Relaxed structures: Ta2GaC

Biaxial strain was applied to Ta2GaC in the (0001) plane. Positive strain is tensile. The atoms and the rest of the lattice relaxed, so that the only stress is the imposed one.

Ta2GaC (P63/mmc), relaxed in AM05 (VASP):
{"group": "P6_3/mmc", "cell": {"a": 3.088, "c": 13.502}, "sites": [["C", "2a", 0, 0, 0], ["Ga", "2c", "1/3", "2/3", 0.25], ["Ta", "4f", "1/3", "2/3", 0.5906]]}

Ta2GaC (P63/mmc), relaxed in MS-PBEl (VASP):
{"group": "P6_3/mmc", "cell": {"a": 3.105, "c": 13.555}, "sites": [["C", "2a", 0, 0, 0], ["Ga", "2c", "1/3", "2/3", 0.25], ["Ta", "4f", "1/3", "2/3", 0.5905]]}

Ta2GaC (P63/mmc), relaxed in HISS+SOC (our DFT code):
{"group": "P6_3/mmc", "cell": {"a": 3.091, "c": 13.52}, "sites": [["C", "2a", 0, 0, 0], ["Ga", "2c", "1/3", "2/3", 0.25], ["Ta", "4f", "1/3", "2/3", 0.5901]]}

Ta2GaC (P63/mmc), -2.4% biaxial strain in the (0001) plane, relaxed in r2SCAN (our DFT code):
{"group": "P6_3/mmc", "cell": {"a": 3.032, "c": 13.864}, "sites": [["C", "2a", 0, 0, 0], ["Ga", "2c", "1/3", "2/3", 0.25], ["Ta", "4f", "1/3", "2/3", 0.5916]]}

Ta2GaC (P63/mmc), -2.4% biaxial strain in the (0001) plane, relaxed in PBEsol (our DFT code):
{"group": "P6_3/mmc", "cell": {"a": 3.02, "c": 13.799}, "sites": [["C", "2a", 0, 0, 0], ["Ga", "2c", "1/3", "2/3", 0.25], ["Ta", "4f", "1/3", "2/3", 0.5913]]}

Ta2GaC (P63/mmc), -2.4% biaxial strain in the (0001) plane, relaxed in AM05 (VASP):
{"group": "P6_3/mmc", "cell": {"a": 3.014, "c": 13.813}, "sites": [["C", "2a", 0, 0, 0], ["Ga", "2c", "1/3", "2/3", 0.25], ["Ta", "4f", "1/3", "2/3", 0.5913]]}

Ta2GaC (P63/mmc), -2.4% biaxial strain in the (0001) plane, relaxed in r2SCAN+rVV10 (our DFT code):
{"group": "P6_3/mmc", "cell": {"a": 3.024, "c": 13.835}, "sites": [["C", "2a", 0, 0, 0], ["Ga", "2c", "1/3", "2/3", 0.25], ["Ta", "4f", "1/3", "2/3", 0.5918]]}

Ta2GaC (P63/mmc), -2.4% biaxial strain in the (0001) plane, relaxed in MS-PBEl (VASP):
{"group": "P6_3/mmc", "cell": {"a": 3.031, "c": 13.89}, "sites": [["C", "2a", 0, 0, 0], ["Ga", "2c", "1/3", "2/3", 0.25], ["Ta", "4f", "1/3", "2/3", 0.5911]]}

Ta2GaC (P63/mmc), -2.4% biaxial strain in the (0001) plane, relaxed in HSE06 (our DFT code):
{"group": "P6_3/mmc", "cell": {"a": 3.026, "c": 13.877}, "sites": [["C", "2a", 0, 0, 0], ["Ga", "2c", "1/3", "2/3", 0.25], ["Ta", "4f", "1/3", "2/3", 0.5906]]}

Ta2GaC (P63/mmc), -2.4% biaxial strain in the (0001) plane, relaxed in HISS+SOC (our DFT code):
{"group": "P6_3/mmc", "cell": {"a": 3.017, "c": 13.806}, "sites": [["C", "2a", 0, 0, 0], ["Ga", "2c", "1/3", "2/3", 0.25], ["Ta", "4f", "1/3", "2/3", 0.5907]]}

Ta2GaC (P63/mmc), -1.2% biaxial strain in the (0001) plane, relaxed in r2SCAN (our DFT code):
{"group": "P6_3/mmc", "cell": {"a": 3.069, "c": 13.71}, "sites": [["C", "2a", 0, 0, 0], ["Ga", "2c", "1/3", "2/3", 0.25], ["Ta", "4f", "1/3", "2/3", 0.5913]]}

Ta2GaC (P63/mmc), -1.2% biaxial strain in the (0001) plane, relaxed in PBEsol (our DFT code):
{"group": "P6_3/mmc", "cell": {"a": 3.057, "c": 13.642}, "sites": [["C", "2a", 0, 0, 0], ["Ga", "2c", "1/3", "2/3", 0.25], ["Ta", "4f", "1/3", "2/3", 0.591]]}

Ta2GaC (P63/mmc), -1.2% biaxial strain in the (0001) plane, relaxed in AM05 (VASP):
{"group": "P6_3/mmc", "cell": {"a": 3.051, "c": 13.658}, "sites": [["C", "2a", 0, 0, 0], ["Ga", "2c", "1/3", "2/3", 0.25], ["Ta", "4f", "1/3", "2/3", 0.5909]]}

Ta2GaC (P63/mmc), -1.2% biaxial strain in the (0001) plane, relaxed in r2SCAN+rVV10 (our DFT code):
{"group": "P6_3/mmc", "cell": {"a": 3.061, "c": 13.682}, "sites": [["C", "2a", 0, 0, 0], ["Ga", "2c", "1/3", "2/3", 0.25], ["Ta", "4f", "1/3", "2/3", 0.5916]]}

Ta2GaC (P63/mmc), -1.2% biaxial strain in the (0001) plane, relaxed in MS-PBEl (VASP):
{"group": "P6_3/mmc", "cell": {"a": 3.068, "c": 13.729}, "sites": [["C", "2a", 0, 0, 0], ["Ga", "2c", "1/3", "2/3", 0.25], ["Ta", "4f", "1/3", "2/3", 0.5908]]}

Ta2GaC (P63/mmc), -1.2% biaxial strain in the (0001) plane, relaxed in HSE06 (our DFT code):
{"group": "P6_3/mmc", "cell": {"a": 3.063, "c": 13.738}, "sites": [["C", "2a", 0, 0, 0], ["Ga", "2c", "1/3", "2/3", 0.25], ["Ta", "4f", "1/3", "2/3", 0.5904]]}

Ta2GaC (P63/mmc), -1.2% biaxial strain in the (0001) plane, relaxed in HISS+SOC (our DFT code):
{"group": "P6_3/mmc", "cell": {"a": 3.054, "c": 13.666}, "sites": [["C", "2a", 0, 0, 0], ["Ga", "2c", "1/3", "2/3", 0.25], ["Ta", "4f", "1/3", "2/3", 0.5904]]}

Ta2GaC (P63/mmc), +1.2% biaxial strain in the (0001) plane, relaxed in r2SCAN (our DFT code):
{"group": "P6_3/mmc", "cell": {"a": 3.144, "c": 13.391}, "sites": [["C", "2a", 0, 0, 0], ["Ga", "2c", "1/3", "2/3", 0.25], ["Ta", "4f", "1/3", "2/3", 0.5908]]}

Ta2GaC (P63/mmc), +1.2% biaxial strain in the (0001) plane, relaxed in PBEsol (our DFT code):
{"group": "P6_3/mmc", "cell": {"a": 3.132, "c": 13.328}, "sites": [["C", "2a", 0, 0, 0], ["Ga", "2c", "1/3", "2/3", 0.25], ["Ta", "4f", "1/3", "2/3", 0.5904]]}

Ta2GaC (P63/mmc), +1.2% biaxial strain in the (0001) plane, relaxed in AM05 (VASP):
{"group": "P6_3/mmc", "cell": {"a": 3.125, "c": 13.349}, "sites": [["C", "2a", 0, 0, 0], ["Ga", "2c", "1/3", "2/3", 0.25], ["Ta", "4f", "1/3", "2/3", 0.5903]]}

Ta2GaC (P63/mmc), +1.2% biaxial strain in the (0001) plane, relaxed in r2SCAN+rVV10 (our DFT code):
{"group": "P6_3/mmc", "cell": {"a": 3.135, "c": 13.362}, "sites": [["C", "2a", 0, 0, 0], ["Ga", "2c", "1/3", "2/3", 0.25], ["Ta", "4f", "1/3", "2/3", 0.591]]}

Ta2GaC (P63/mmc), +1.2% biaxial strain in the (0001) plane, relaxed in MS-PBEl (VASP):
{"group": "P6_3/mmc", "cell": {"a": 3.143, "c": 13.39}, "sites": [["C", "2a", 0, 0, 0], ["Ga", "2c", "1/3", "2/3", 0.25], ["Ta", "4f", "1/3", "2/3", 0.5901]]}

Ta2GaC (P63/mmc), +1.2% biaxial strain in the (0001) plane, relaxed in HSE06 (our DFT code):
{"group": "P6_3/mmc", "cell": {"a": 3.138, "c": 13.433}, "sites": [["C", "2a", 0, 0, 0], ["Ga", "2c", "1/3", "2/3", 0.25], ["Ta", "4f", "1/3", "2/3", 0.5897]]}

Ta2GaC (P63/mmc), +1.2% biaxial strain in the (0001) plane, relaxed in HISS+SOC (our DFT code):
{"group": "P6_3/mmc", "cell": {"a": 3.129, "c": 13.368}, "sites": [["C", "2a", 0, 0, 0], ["Ga", "2c", "1/3", "2/3", 0.25], ["Ta", "4f", "1/3", "2/3", 0.5898]]}

Ta2GaC (P63/mmc), +2.4% biaxial strain in the (0001) plane, relaxed in r2SCAN (our DFT code):
{"group": "P6_3/mmc", "cell": {"a": 3.181, "c": 13.234}, "sites": [["C", "2a", 0, 0, 0], ["Ga", "2c", "1/3", "2/3", 0.25], ["Ta", "4f", "1/3", "2/3", 0.5904]]}

Ta2GaC (P63/mmc), +2.4% biaxial strain in the (0001) plane, relaxed in PBEsol (our DFT code):
{"group": "P6_3/mmc", "cell": {"a": 3.169, "c": 13.18}, "sites": [["C", "2a", 0, 0, 0], ["Ga", "2c", "1/3", "2/3", 0.25], ["Ta", "4f", "1/3", "2/3", 0.5901]]}

Ta2GaC (P63/mmc), +2.4% biaxial strain in the (0001) plane, relaxed in AM05 (VASP):
{"group": "P6_3/mmc", "cell": {"a": 3.162, "c": 13.201}, "sites": [["C", "2a", 0, 0, 0], ["Ga", "2c", "1/3", "2/3", 0.25], ["Ta", "4f", "1/3", "2/3", 0.59]]}

Ta2GaC (P63/mmc), +2.4% biaxial strain in the (0001) plane, relaxed in r2SCAN+rVV10 (our DFT code):
{"group": "P6_3/mmc", "cell": {"a": 3.172, "c": 13.205}, "sites": [["C", "2a", 0, 0, 0], ["Ga", "2c", "1/3", "2/3", 0.25], ["Ta", "4f", "1/3", "2/3", 0.5908]]}

Ta2GaC (P63/mmc), +2.4% biaxial strain in the (0001) plane, relaxed in MS-PBEl (VASP):
{"group": "P6_3/mmc", "cell": {"a": 3.18, "c": 13.247}, "sites": [["C", "2a", 0, 0, 0], ["Ga", "2c", "1/3", "2/3", 0.25], ["Ta", "4f", "1/3", "2/3", 0.5897]]}

Ta2GaC (P63/mmc), +2.4% biaxial strain in the (0001) plane, relaxed in HSE06 (our DFT code):
{"group": "P6_3/mmc", "cell": {"a": 3.175, "c": 13.263}, "sites": [["C", "2a", 0, 0, 0], ["Ga", "2c", "1/3", "2/3", 0.25], ["Ta", "4f", "1/3", "2/3", 0.5894]]}

Ta2GaC (P63/mmc), +2.4% biaxial strain in the (0001) plane, relaxed in HISS+SOC (our DFT code):
{"group": "P6_3/mmc", "cell": {"a": 3.166, "c": 13.214}, "sites": [["C", "2a", 0, 0, 0], ["Ga", "2c", "1/3", "2/3", 0.25], ["Ta", "4f", "1/3", "2/3", 0.5894]]}

Ta2GaC (P63/mmc), +2.4% biaxial strain in the (0001) plane, relaxed in LDA (SIESTA):
{"group": "P6_3/mmc", "cell": {"a": 3.153, "c": 13.036}, "sites": [["C", "2a", 0, 0, 0], ["Ga", "2c", "1/3", "2/3", 0.25], ["Ta", "4f", "1/3", "2/3", 0.5903]]}

Ta2GaC (P63/mmc), +2.4% biaxial strain in the (0001) plane, other dimensions held, relaxed in r2SCAN (our DFT code):
{"group": "P6_3/mmc", "cell": {"a": 3.181, "c": 13.55}, "sites": [["C", "2a", 0, 0, 0], ["Ga", "2c", "1/3", "2/3", 0.25], ["Ta", "4f", "1/3", "2/3", 0.5894]]}

Ta2GaC (P63/mmc), +2.4% biaxial strain in the (0001) plane, other dimensions held, relaxed in PBEsol (our DFT code):
{"group": "P6_3/mmc", "cell": {"a": 3.169, "c": 13.482}, "sites": [["C", "2a", 0, 0, 0], ["Ga", "2c", "1/3", "2/3", 0.25], ["Ta", "4f", "1/3", "2/3", 0.5891]]}

Ta2GaC (P63/mmc), +2.4% biaxial strain in the (0001) plane, other dimensions held, relaxed in AM05 (VASP):
{"group": "P6_3/mmc", "cell": {"a": 3.162, "c": 13.502}, "sites": [["C", "2a", 0, 0, 0], ["Ga", "2c", "1/3", "2/3", 0.25], ["Ta", "4f", "1/3", "2/3", 0.589]]}

Ta2GaC (P63/mmc), +2.4% biaxial strain in the (0001) plane, other dimensions held, relaxed in r2SCAN+rVV10 (our DFT code):
{"group": "P6_3/mmc", "cell": {"a": 3.172, "c": 13.522}, "sites": [["C", "2a", 0, 0, 0], ["Ga", "2c", "1/3", "2/3", 0.25], ["Ta", "4f", "1/3", "2/3", 0.5898]]}

Ta2GaC (P63/mmc), +2.4% biaxial strain in the (0001) plane, other dimensions held, relaxed in MS-PBEl (VASP):
{"group": "P6_3/mmc", "cell": {"a": 3.18, "c": 13.555}, "sites": [["C", "2a", 0, 0, 0], ["Ga", "2c", "1/3", "2/3", 0.25], ["Ta", "4f", "1/3", "2/3", 0.5887]]}

Ta2GaC (P63/mmc), +2.4% biaxial strain in the (0001) plane, other dimensions held, relaxed in HSE06 (our DFT code):
{"group": "P6_3/mmc", "cell": {"a": 3.175, "c": 13.591}, "sites": [["C", "2a", 0, 0, 0], ["Ga", "2c", "1/3", "2/3", 0.25], ["Ta", "4f", "1/3", "2/3", 0.5885]]}

Ta2GaC (P63/mmc), +2.4% biaxial strain in the (0001) plane, other dimensions held, relaxed in HISS+SOC (our DFT code):
{"group": "P6_3/mmc", "cell": {"a": 3.166, "c": 13.518}, "sites": [["C", "2a", 0, 0, 0], ["Ga", "2c", "1/3", "2/3", 0.25], ["Ta", "4f", "1/3", "2/3", 0.5886]]}
